Relaxed structures: GaSe

In GaSe, one Se atom in 14 (site 1 of 2) was replaced by Ti, W or Ir. All runs used one cell of 28 atoms, in which the atoms and the lattice relaxed.

Ti substituting for Se (site 1 of 2) in GaSe (R3m), 1 in 14, relaxed in r2SCAN+rVV10:
{"group": "R3", "cell": {"a": 9.969, "c": 22.863}, "sites": [["Ga", "3a", 0, 0, 0.0086], ["Ga", "3a", 0, 0, 0.9038], ["Ga", "9b", 0.04, 0.815, 0.5704], ["Ga", "9b", 0.0415, 0.8432, 0.6789], ["Ga", "9b", 0.1422, 0.4241, 0.0023], ["Ga", "9b", 0.148, 0.4278, 0.8965], ["Se", "3a", 0, 0, 0.5115], ["Se", "9b", 0.0504, 0.8108, 0.382], ["Se", "9b", 0.0539, 0.8091, 0.182], ["Se", "9b", 0.1411, 0.4265, 0.7198], ["Se", "9b", 0.1517, 0.4334, 0.5141], ["Ti", "3a", 0, 0, 0.7651]]}

Ti substituting for Se (site 1 of 2) in GaSe (R3m), 1 in 14, relaxed in rVV10:
{"group": "R3", "cell": {"a": 10.279, "c": 22.853}, "sites": [["Ga", "3a", 0, 0, 0.0965], ["Ga", "3a", 0, 0, 0.9898], ["Ga", "9b", 0.0514, 0.2423, 0.6649], ["Ga", "9b", 0.0551, 0.2379, 0.773], ["Ga", "9b", 0.1483, 0.7039, 0.0949], ["Ga", "9b", 0.179, 0.7095, 0.9823], ["Se", "3a", 0, 0, 0.49], ["Se", "9b", 0.0434, 0.2368, 0.9462], ["Se", "9b", 0.0503, 0.2305, 0.1565], ["Se", "9b", 0.1424, 0.7225, 0.4871], ["Se", "9b", 0.1454, 0.7161, 0.285], ["Ti", "3a", 0, 0, 0.2266]]}

W substituting for Se (site 1 of 2) in GaSe (R3m), 1 in 14, spin-polarized, relaxed in r2SCAN+rVV10:
{"group": "R3", "cell": {"a": 10.037, "c": 22.451}, "sites": [["Ga", "3a", 0, 0, 0.0988], ["Ga", "3a", 0, 0, 0.9919], ["Ga", "9b", 0.0492, 0.2394, 0.6645], ["Ga", "9b", 0.0534, 0.2389, 0.7723], ["Ga", "9b", 0.1472, 0.7075, 0.0947], ["Ga", "9b", 0.1734, 0.7087, 0.9833], ["Se", "3a", 0, 0, 0.4867], ["Se", "9b", 0.0438, 0.2366, 0.9478], ["Se", "9b", 0.0519, 0.2343, 0.1542], ["Se", "9b", 0.1411, 0.7205, 0.4858], ["Se", "9b", 0.1449, 0.7144, 0.284], ["W", "3a", 0, 0, 0.2352]]}

W substituting for Se (site 1 of 2) in GaSe (R3m), 1 in 14, spin-polarized, relaxed in rVV10:
{"group": "R3", "cell": {"a": 10.303, "c": 22.633}, "sites": [["Ga", "3a", 0, 0, 0.0101], ["Ga", "3a", 0, 0, 0.9018], ["Ga", "9b", 0.0368, 0.8133, 0.5732], ["Ga", "9b", 0.0417, 0.8403, 0.6871], ["Ga", "9b", 0.1433, 0.426, 0.0012], ["Ga", "9b", 0.1502, 0.4275, 0.8922], ["Se", "3a", 0, 0, 0.5119], ["Se", "9b", 0.0482, 0.814, 0.3827], ["Se", "9b", 0.0565, 0.8086, 0.1789], ["Se", "9b", 0.1396, 0.4312, 0.7199], ["Se", "9b", 0.154, 0.4357, 0.5094], ["W", "3a", 0, 0, 0.77]]}

Ir substituting for Se (site 1 of 2) in GaSe (R3m), 1 in 14, relaxed in r2SCAN+rVV10:
{"group": "R3", "cell": {"a": 9.997, "c": 22.371}, "sites": [["Ga", "3a", 0, 0, 0.1013], ["Ga", "3a", 0, 0, 0.994], ["Ga", "9b", 0.05, 0.2406, 0.6625], ["Ga", "9b", 0.0519, 0.2417, 0.7709], ["Ga", "9b", 0.1493, 0.714, 0.0958], ["Ga", "9b", 0.1713, 0.7102, 0.9845], ["Ir", "3a", 0, 0, 0.2518], ["Se", "3a", 0, 0, 0.4863], ["Se", "9b", 0.0453, 0.2362, 0.946], ["Se", "9b", 0.0517, 0.2357, 0.1541], ["Se", "9b", 0.1403, 0.7185, 0.4838], ["Se", "9b", 0.1444, 0.7155, 0.2819]]}

Ir substituting for Se (site 1 of 2) in GaSe (R3m), 1 in 14, relaxed in rVV10:
{"group": "R3", "cell": {"a": 10.247, "c": 22.58}, "sites": [["Ga", "3a", 0, 0, 0.0064], ["Ga", "3a", 0, 0, 0.898], ["Ga", "9b", 0.0434, 0.8363, 0.6839], ["Ga", "9b", 0.0465, 0.815, 0.571], ["Ga", "9b", 0.1432, 0.4265, 0.0041], ["Ga", "9b", 0.1444, 0.4253, 0.8946], ["Ir", "3a", 0, 0, 0.7494], ["Se", "3a", 0, 0, 0.5131], ["Se", "9b", 0.0484, 0.8121, 0.386], ["Se", "9b", 0.0523, 0.8072, 0.1812], ["Se", "9b", 0.142, 0.4315, 0.7216], ["Se", "9b", 0.1497, 0.4316, 0.5112]]}
